Relaxed structures: Sc4AsSb2Bi

One point defect at a time was put into Sc4AsSb2Bi: Bi-on-As antisite; Sb vacancy (site 2 of 2). The perfect cell has 32 atoms. Its lattice was held, and the atoms relaxed.

A neutral Bi-on-As antisite in Sc4AsSb2Bi (P2/m), 32-atom cell, relaxed in r2SCAN:
{"group": "C2/m", "cell": {"a": 14.236, "b": 16.393, "c": 8.247, "beta": 125.17}, "sites": [["As", "2c", 0, 0, 0.5], ["As", "4h", 0, 0.2489, 0.5], ["Bi", "2d", 0, 0.5, 0.5], ["Bi", "8j", 0.25, 0.3749, 0.0002], ["Sb", "2a", 0, 0, 0], ["Sb", "2b", 0, 0.5, 0], ["Sb", "4g", 0, 0.2443, 0], ["Sb", "8j", 0.2498, 0.1252, 0.5002], ["Sc", "4i", 0.243, 0, 0.7387], ["Sc", "4i", 0.2465, 0, 0.2512], ["Sc", "8j", 0.0019, 0.1238, 0.2695], ["Sc", "8j", 0.0022, 0.3679, 0.2537], ["Sc", "8j", 0.2412, 0.2499, 0.7371]]}

A neutral Bi-on-As antisite in Sc4AsSb2Bi (P2/m), 32-atom cell, relaxed in PBEsol:
{"group": "C2/m", "cell": {"a": 14.049, "b": 16.177, "c": 8.152, "beta": 125.13}, "sites": [["As", "2c", 0, 0, 0.5], ["As", "4h", 0, 0.2489, 0.5], ["Bi", "2d", 0, 0.5, 0.5], ["Bi", "8j", 0.2498, 0.3751, 0.9997], ["Sb", "2a", 0, 0, 0], ["Sb", "2b", 0, 0.5, 0], ["Sb", "4g", 0, 0.2433, 0], ["Sb", "8j", 0.2499, 0.1252, 0.5001], ["Sc", "4i", 0.2423, 0, 0.7376], ["Sc", "4i", 0.2464, 0, 0.2518], ["Sc", "8j", 0.0021, 0.1235, 0.2709], ["Sc", "8j", 0.0025, 0.3672, 0.2538], ["Sc", "8j", 0.2409, 0.2498, 0.7365]]}

A neutral Sb vacancy (site 2 of 2) in Sc4AsSb2Bi (P2/m), 32-atom cell, relaxed in r2SCAN:
{"group": "C2/m", "cell": {"a": 14.236, "b": 16.393, "c": 8.247, "beta": 125.17}, "sites": [["As", "8j", 0.2488, 0.1243, 0.5006], ["Bi", "2a", 0, 0, 0], ["Bi", "2b", 0, 0.5, 0], ["Bi", "4g", 0, 0.2475, 0], ["Sb", "2d", 0, 0.5, 0.5], ["Sb", "4h", 0, 0.2488, 0.5], ["Sb", "8j", 0.2475, 0.1238, 0.9953], ["Sc", "4i", 0.2482, 0, 0.733], ["Sc", "4i", 0.2483, 0.5, 0.7338], ["Sc", "8j", 0.007, 0.3747, 0.2609], ["Sc", "8j", 0.0087, 0.1241, 0.2641], ["Sc", "8j", 0.2477, 0.2488, 0.7346]]}

A neutral Sb vacancy (site 2 of 2) in Sc4AsSb2Bi (P2/m), 32-atom cell, relaxed in PBEsol:
{"group": "C2/m", "cell": {"a": 14.049, "b": 16.177, "c": 8.152, "beta": 125.13}, "sites": [["As", "8j", 0.2491, 0.1244, 0.5006], ["Bi", "2a", 0, 0, 0], ["Bi", "2b", 0, 0.5, 0], ["Bi", "4g", 0, 0.2461, 0], ["Sb", "2d", 0, 0.5, 0.5], ["Sb", "4h", 0, 0.2492, 0.5], ["Sb", "8j", 0.248, 0.124, 0.9964], ["Sc", "4i", 0.2467, 0, 0.7313], ["Sc", "4i", 0.2479, 0.5, 0.7322], ["Sc", "8j", 0.0075, 0.3744, 0.2611], ["Sc", "8j", 0.009, 0.1229, 0.2675], ["Sc", "8j", 0.2476, 0.2487, 0.7333]]}
